Relaxed structures: Cu2MnGaSe4

In Cu2MnGaSe4, every Mn atom was replaced by Fe or Co. Each began in the structure of Cu2MnGaSe4, and the atoms and the lattice relaxed within its symmetry.

Cu2MnGaSe4 (I-42m), spin-polarized, relaxed in PBEsol (VASP):
{"group": "I-42m", "cell": {"a": 5.569, "c": 11.012}, "sites": [["Cu", "4d", 0, 0.5, 0.25], ["Ga", "2b", 0, 0, 0.5], ["Mn", "2a", 0, 0, 0], ["Se", "8i", 0.2498, 0.2498, 0.6296]]}
